Relaxed structures: SrCu3O4

In SrCu3O4, every Cu atom was replaced by Mn, Co or Ni. Each began in the structure of SrCu3O4, and the atoms and the lattice relaxed within its symmetry.

SrMn3O4 (P4/mmm), spin-polarized, unstable to distortion according to a learned potential, relaxed in PBEsol (VASP):
{"group": "P4/mmm", "cell": {"a": 5.487, "c": 3.441}, "sites": [["Mn", "1d", 0.5, 0.5, 0.5], ["Mn", "2e", 0, 0.5, 0.5], ["O", "4k", 0.2526, 0.2526, 0.5], ["Sr", "1a", 0, 0, 0]]}

SrNi3O4 (P4/mmm), spin-polarized, relaxed in PBEsol (VASP) (doubtful):
{"group": "P4/mmm", "cell": {"a": 5.321, "c": 3.608}, "sites": [["Ni", "1d", 0.5, 0.5, 0.5], ["Ni", "2e", 0, 0.5, 0.5], ["O", "4k", 0.256, 0.256, 0.5], ["Sr", "1a", 0, 0, 0]]}

SrMn3O4 (P4/mmm), held on the lattice of SrCu3O4, spin-polarized, relaxed in r2SCAN (VASP):
{"group": "P4/mmm", "cell": {"a": 5.471, "c": 3.56}, "sites": [["Mn", "1d", 0.5, 0.5, 0.5], ["Mn", "2e", 0, 0.5, 0.5], ["O", "4k", 0.2528, 0.2528, 0.5], ["Sr", "1a", 0, 0, 0]]}

SrMn3O4 (P4/mmm), held on the lattice of SrCu3O4, spin-polarized, relaxed in PBEsol (VASP):
{"group": "P4/mmm", "cell": {"a": 5.455, "c": 3.548}, "sites": [["Mn", "1d", 0.5, 0.5, 0.5], ["Mn", "2e", 0, 0.5, 0.5], ["O", "4k", 0.2514, 0.2514, 0.5], ["Sr", "1a", 0, 0, 0]]}
